Relaxed structures: Ti3Ni3Ge2Si

Films of Ti3Ni3Ge2Si with (10-10) faces were cut to different thicknesses. Each has the bulk's composition, and bare surfaces. Indices refer to the conventional cell of the ordered crystal (P-62m). The in-plane lattice was held at the bulk's, and all atoms relaxed.

Ti3Ni3Ge2Si (P-62m), relaxed in r2SCAN:
{"group": "P-62m", "cell": {"a": 6.175, "c": 3.657}, "sites": [["Ge", "2d", "1/3", "2/3", 0.5], ["Ni", "3g", 0, 0.7587, 0.5], ["Si", "1a", 0, 0, 0], ["Ti", "3f", 0, 0.4183, 0]]}

Ti3Ni3Ge2Si (P-62m), relaxed in PBEsol:
{"group": "P-62m", "cell": {"a": 6.149, "c": 3.634}, "sites": [["Ge", "2d", "1/3", "2/3", 0.5], ["Ni", "3g", 0, 0.7586, 0.5], ["Si", "1a", 0, 0, 0], ["Ti", "3f", 0, 0.4184, 0]]}

The (10-10) surface of Ti3Ni3Ge2Si (P-62m), 5.3 Å film, relaxed in r2SCAN:
9
Lattice="6.1746 0 0 0 3.6573 0 0 0 17.4567" pbc="T T F"
Ti 4.389 0 6.657
Ge 0.039 1.829 6.824
Ni 2.388 1.829 7.471
Ti 0.412 0 8.728
Si 2.996 0 8.728
Ni 4.572 1.829 8.728
Ni 2.388 1.829 9.986
Ge 0.039 1.829 10.633
Ti 4.389 0 10.799

The (10-10) surface of Ti3Ni3Ge2Si (P-62m), 5.3 Å film, relaxed in PBEsol:
9
Lattice="6.1486 0 0 0 3.6344 0 0 0 17.4567" pbc="T T F"
Ti 4.366 0 6.665
Ge 0.042 1.817 6.825
Ni 2.37 1.817 7.472
Ti 0.412 0 8.728
Si 2.988 0 8.728
Ni 4.565 1.817 8.728
Ni 2.37 1.817 9.985
Ge 0.042 1.817 10.632
Ti 4.366 0 10.791

The (10-10) surface of Ti3Ni3Ge2Si (P-62m), 10.7 Å film, relaxed in r2SCAN:
18
Lattice="6.1746 0 0 0 3.6573 0 0 0 22.782" pbc="T T F"
Ti 4.341 0 6.701
Ge 6.159 1.829 6.692
Ni 2.252 1.829 7.658
Ti 0.491 0 8.503
Ni 4.554 1.829 8.646
Si 3.068 0 8.876
Ni 2.412 1.829 10.145
Ge 0.043 1.829 10.373
Ti 4.466 0 11.037
Ti 1.378 0 11.745
Ge 3.13 1.829 12.409
Ni 5.5 1.829 12.637
Si 6.156 0 13.906
Ni 1.467 1.829 14.136
Ti 3.578 0 14.279
Ni 5.34 1.829 15.124
Ti 1.253 0 16.081
Ge 3.071 1.829 16.09

The (10-10) surface of Ti3Ni3Ge2Si (P-62m), 10.7 Å film, relaxed in PBEsol:
18
Lattice="6.1486 0 0 0 3.6344 0 0 0 22.782" pbc="T T F"
Ti 4.304 0 6.722
Ge 6.135 1.817 6.709
Ni 2.253 1.817 7.652
Ti 0.488 0 8.525
Ni 4.542 1.817 8.655
Si 3.053 0 8.892
Ni 2.403 1.817 10.144
Ge 0.045 1.817 10.38
Ti 4.445 0 11.034
Ti 1.371 0 11.748
Ge 3.119 1.817 12.402
Ni 5.478 1.817 12.638
Si 6.128 0 13.89
Ni 1.468 1.817 14.127
Ti 3.563 0 14.257
Ni 5.327 1.817 15.13
Ti 1.23 0 16.06
Ge 3.061 1.817 16.073

The (10-10) surface of Ti3Ni3Ge2Si (P-62m), 16.0 Å film, relaxed in r2SCAN:
27
Lattice="6.1746 0 0 0 3.6573 0 0 0 28.1074" pbc="T T F"
Ti 4.344 0 6.658
Ge 6.157 1.829 6.685
Ni 2.244 1.829 7.616
Ti 0.468 0 8.514
Ni 4.545 1.829 8.627
Si 3.058 0 8.818
Ni 2.371 1.829 10.084
Ge 0.018 1.829 10.405
Ti 4.43 0 10.978
Ti 1.314 0 11.788
Ge 3.117 1.829 12.304
Ni 5.482 1.829 12.733
Si 0.029 0 14.054
Ti 3.635 0 14.054
Ni 1.507 1.829 14.054
Ni 5.482 1.829 15.375
Ge 3.117 1.829 15.803
Ti 1.314 0 16.32
Ti 4.43 0 17.13
Ge 0.018 1.829 17.702
Ni 2.371 1.829 18.023
Si 3.058 0 19.289
Ni 4.545 1.829 19.481
Ti 0.468 0 19.593
Ni 2.244 1.829 20.492
Ti 4.344 0 21.449
Ge 6.157 1.829 21.422

The (10-10) surface of Ti3Ni3Ge2Si (P-62m), 16.0 Å film, relaxed in PBEsol:
27
Lattice="6.1486 0 0 0 3.6344 0 0 0 28.1074" pbc="T T F"
Ti 4.306 0 6.69
Ge 6.133 1.817 6.715
Ni 2.246 1.817 7.621
Ti 0.466 0 8.549
Ni 4.533 1.817 8.649
Si 3.043 0 8.846
Ni 2.36 1.817 10.095
Ge 0.018 1.817 10.422
Ti 4.411 0 10.993
Ti 1.309 0 11.799
Ge 3.104 1.817 12.31
Ni 5.458 1.817 12.74
Si 0.032 0 14.054
Ti 3.621 0 14.054
Ni 1.503 1.817 14.054
Ni 5.458 1.817 15.368
Ge 3.104 1.817 15.797
Ti 1.309 0 16.308
Ti 4.411 0 17.115
Ge 0.018 1.817 17.685
Ni 2.36 1.817 18.013
Si 3.043 0 19.261
Ni 4.533 1.817 19.458
Ti 0.466 0 19.559
Ni 2.246 1.817 20.486
Ti 4.306 0 21.418
Ge 6.133 1.817 21.393

The (10-10) surface of Ti3Ni3Ge2Si (P-62m), 21.3 Å film, relaxed in r2SCAN:
36
Lattice="6.1746 0 0 0 3.6573 0 0 0 33.4327" pbc="T T F"
Ti 4.335 0 6.652
Ge 6.15 1.829 6.673
Ni 2.237 1.829 7.608
Ti 0.462 0 8.5
Ni 4.539 1.829 8.616
Si 3.05 0 8.814
Ni 2.368 1.829 10.077
Ge 0.013 1.829 10.391
Ti 4.429 0 10.972
Ti 1.32 0 11.763
Ge 3.114 1.829 12.299
Ni 5.474 1.829 12.717
Si 0.022 0 14.015
Ni 1.504 1.829 14.041
Ti 3.622 0 14.06
Ni 5.447 1.829 15.328
Ge 3.102 1.829 15.83
Ti 1.297 0 16.267
Ti 4.384 0 17.165
Ge 0.014 1.829 17.602
Ni 2.36 1.829 18.105
Ti 0.534 0 19.373
Si 3.11 0 19.418
Ni 4.591 1.829 19.392
Ni 2.387 1.829 20.716
Ge 0.027 1.829 21.134
Ti 4.407 0 21.67
Ti 1.342 0 22.461
Ge 3.1 1.829 23.041
Ni 5.455 1.829 23.356
Si 6.137 0 24.619
Ni 1.452 1.829 24.817
Ti 3.549 0 24.932
Ni 5.324 1.829 25.824
Ti 1.248 0 26.78
Ge 3.062 1.829 26.76

The (10-10) surface of Ti3Ni3Ge2Si (P-62m), 21.3 Å film, relaxed in PBEsol:
36
Lattice="6.1486 0 0 0 3.6344 0 0 0 33.4327" pbc="T T F"
Ti 4.297 0 6.698
Ge 6.124 1.817 6.716
Ni 2.237 1.817 7.628
Ti 0.459 0 8.549
Ni 4.525 1.817 8.651
Si 3.035 0 8.855
Ni 2.356 1.817 10.1
Ge 0.012 1.817 10.422
Ti 4.408 0 10.998
Ti 1.313 0 11.789
Ge 3.101 1.817 12.317
Ni 5.451 1.817 12.737
Si 0.025 0 14.03
Ti 3.607 0 14.071
Ni 1.501 1.817 14.055
Ni 5.426 1.817 15.334
Ge 3.091 1.817 15.835
Ti 1.296 0 16.272
Ti 4.37 0 17.161
Ge 0.017 1.817 17.598
Ni 2.352 1.817 18.099
Ti 0.533 0 19.362
Si 3.099 0 19.403
Ni 4.575 1.817 19.378
Ni 2.377 1.817 20.696
Ge 0.027 1.817 21.116
Ti 4.387 0 21.644
Ti 1.334 0 22.435
Ge 3.086 1.817 23.01
Ni 5.43 1.817 23.332
Si 6.109 0 24.578
Ni 1.451 1.817 24.782
Ti 3.533 0 24.884
Ni 5.311 1.817 25.805
Ti 1.223 0 26.735
Ge 3.05 1.817 26.717
